Relaxed structures: MgGeO3

Films of MgGeO3 with (100) faces were cut to different thicknesses. Each has the bulk's composition, and bare surfaces. Indices refer to the conventional cell of the ordered crystal (C2/m). The in-plane lattice was held at the bulk's, and all atoms relaxed.

MgGeO3 (C2/m), relaxed in PBEsol (GPAW):
{"group": "C2/m", "cell": {"a": 12.681, "b": 3.046, "c": 5.82, "beta": 101.84}, "sites": [["Ge", "4i", 0.0956, 0, 0.798], ["Mg", "4i", 0.1592, 0.5, 0.3208], ["O", "4i", 0.0137, 0.5, 0.7467], ["O", "4i", 0.1572, 0, 0.0933], ["O", "4i", 0.1709, 0, 0.5742]]}

The (100) surface of MgGeO3 (C2/m), 6.2 Å film, relaxed in PBEsol (GPAW):
10
Lattice="3.0462 0 0 0 5.8196 0 0 0 18.8268" pbc="T T F"
O 1.523 1.67 6.368
Ge 0 1.488 7.32
O 0 5.695 8.037
O 0 2.935 8.396
Mg 1.523 4.43 8.392
Mg 0 2.688 10.435
O 1.523 4.182 10.431
O 1.523 1.423 10.79
Ge 1.523 5.629 11.507
O 0 5.447 12.459

The (100) surface of MgGeO3 (C2/m), 12.4 Å film, relaxed in PBEsol (GPAW):
20
Lattice="3.0462 0 0 0 5.8196 0 0 0 25.0052" pbc="T T F"
O 1.523 1.689 6.379
Ge 0 1.495 7.33
O 0 5.683 8.005
Mg 1.523 4.41 8.322
O 0 2.951 8.391
O 1.523 4.214 10.386
Mg 0 2.731 10.469
O 1.523 1.412 10.553
Ge 1.523 5.693 11.356
O 0 5.607 12.37
O 0 2.809 12.635
Ge 1.523 2.723 13.649
O 1.523 1.183 14.452
Mg 0 5.685 14.536
O 1.523 4.201 14.619
O 0 5.464 16.614
Mg 1.523 4.005 16.683
O 0 2.732 17
Ge 0 1.101 17.675
O 1.523 0.906 18.626

The (100) surface of MgGeO3 (C2/m), 18.5 Å film, relaxed in PBEsol (GPAW):
30
Lattice="3.0462 0 0 0 5.8196 0 0 0 31.1835" pbc="T T F"
O 1.523 1.707 6.36
Ge 0 1.513 7.31
O 0 5.7 7.985
Mg 1.523 4.425 8.297
O 0 2.969 8.371
O 1.523 4.232 10.361
O 1.523 1.435 10.529
Mg 0 2.753 10.454
Ge 1.523 5.713 11.324
O 0 5.621 12.335
O 0 2.822 12.634
Ge 1.523 2.733 13.653
O 1.523 1.177 14.423
Mg 0 5.677 14.475
O 1.523 4.222 14.606
O 0 5.491 16.578
Mg 1.523 4.036 16.709
O 0 2.717 16.761
Ge 0 1.16 17.531
O 1.523 1.071 18.549
O 1.523 4.093 18.848
Ge 0 4 19.859
Mg 1.523 1.141 20.729
O 0 2.459 20.654
O 0 5.482 20.823
O 1.523 0.924 22.813
Mg 0 5.288 22.886
O 1.523 4.013 23.199
Ge 1.523 2.381 23.873
O 0 2.187 24.824
